Relaxed structures: AlVO4

In AlVO4, every V atom was replaced by As or Nb. Each began in the structure of AlVO4, and the atoms and the lattice relaxed within its symmetry.

AlVO4 (F-43m), relaxed in LDA+U (VASP):
{"group": "F-43m", "cell": {"a": 7.946}, "sites": [["Al", "4a", 0, 0, 0], ["O", "16e", 0.1263, 0.1263, 0.8737], ["V", "4d", 0.25, 0.25, 0.75]]}

AlVO4 (F-43m), relaxed in r2SCAN-L (VASP):
{"group": "F-43m", "cell": {"a": 7.964}, "sites": [["Al", "4a", 0, 0, 0], ["O", "16e", 0.1263, 0.1263, 0.1263], ["V", "4c", 0.25, 0.25, 0.25]]}

AlAsO4 (F-43m), unstable to distortion according to a learned potential, relaxed in PBEsol (our DFT code):
{"group": "F-43m", "cell": {"a": 7.841}, "sites": [["Al", "4a", 0, 0, 0], ["As", "4c", 0.25, 0.25, 0.25], ["O", "16e", 0.1275, 0.1275, 0.1275]]}

AlAsO4 (F-43m), unstable to distortion according to a learned potential, relaxed in r2SCAN (our DFT code):
{"group": "F-43m", "cell": {"a": 7.811}, "sites": [["Al", "4a", 0, 0, 0], ["As", "4d", 0.25, 0.25, 0.75], ["O", "16e", 0.1277, 0.1277, 0.8723]]}

AlAsO4 (F-43m), unstable to distortion according to a learned potential, relaxed in LDA+U (VASP):
{"group": "F-43m", "cell": {"a": 7.815}, "sites": [["Al", "4a", 0, 0, 0], ["As", "4c", 0.25, 0.25, 0.25], ["O", "16e", 0.127, 0.127, 0.127]]}

AlAsO4 (F-43m), unstable to distortion according to a learned potential, relaxed in r2SCAN-L (VASP):
{"group": "F-43m", "cell": {"a": 7.835}, "sites": [["Al", "4a", 0, 0, 0], ["As", "4c", 0.25, 0.25, 0.25], ["O", "16e", 0.1271, 0.1271, 0.1271]]}

AlNbO4 (F-43m), relaxed in PBEsol (our DFT code):
{"group": "F-43m", "cell": {"a": 8.282}, "sites": [["Al", "4a", 0, 0, 0], ["Nb", "4c", 0.25, 0.25, 0.25], ["O", "16e", 0.1222, 0.1222, 0.1222]]}

AlNbO4 (F-43m), relaxed in LDA+U (VASP):
{"group": "F-43m", "cell": {"a": 8.236}, "sites": [["Al", "4a", 0, 0, 0], ["Nb", "4c", 0.25, 0.25, 0.25], ["O", "16e", 0.122, 0.122, 0.122]]}

AlNbO4 (F-43m), relaxed in r2SCAN-L (VASP):
{"group": "F-43m", "cell": {"a": 8.278}, "sites": [["Al", "4a", 0, 0, 0], ["Nb", "4c", 0.25, 0.25, 0.25], ["O", "16e", 0.1217, 0.1217, 0.1217]]}

AlNbO4 (F-43m), held on the lattice of AlVO4, relaxed in HSE06 (our DFT code):
{"group": "F-43m", "cell": {"a": 7.923}, "sites": [["Al", "4a", 0, 0, 0], ["Nb", "4d", 0.25, 0.25, 0.75], ["O", "16e", 0.1209, 0.1209, 0.8791]]}

AlNbO4 (F-43m), held on the lattice of AlVO4, relaxed in PBEsol (our DFT code):
{"group": "F-43m", "cell": {"a": 7.964}, "sites": [["Al", "4a", 0, 0, 0], ["Nb", "4c", 0.25, 0.25, 0.25], ["O", "16e", 0.1209, 0.1209, 0.1209]]}

AlNbO4 (F-43m), held on the lattice of AlVO4, relaxed in r2SCAN (our DFT code):
{"group": "F-43m", "cell": {"a": 7.95}, "sites": [["Al", "4a", 0, 0, 0], ["Nb", "4c", 0.25, 0.25, 0.25], ["O", "16e", 0.1207, 0.1207, 0.1207]]}

AlNbO4 (F-43m), held on the lattice of AlVO4, relaxed in LDA+U (VASP):
{"group": "F-43m", "cell": {"a": 7.946}, "sites": [["Al", "4a", 0, 0, 0], ["Nb", "4c", 0.25, 0.25, 0.25], ["O", "16e", 0.1209, 0.1209, 0.1209]]}

AlNbO4 (F-43m), held on the lattice of AlVO4, relaxed in r2SCAN-L (VASP):
{"group": "F-43m", "cell": {"a": 7.964}, "sites": [["Al", "4a", 0, 0, 0], ["Nb", "4c", 0.25, 0.25, 0.25], ["O", "16e", 0.1206, 0.1206, 0.1206]]}
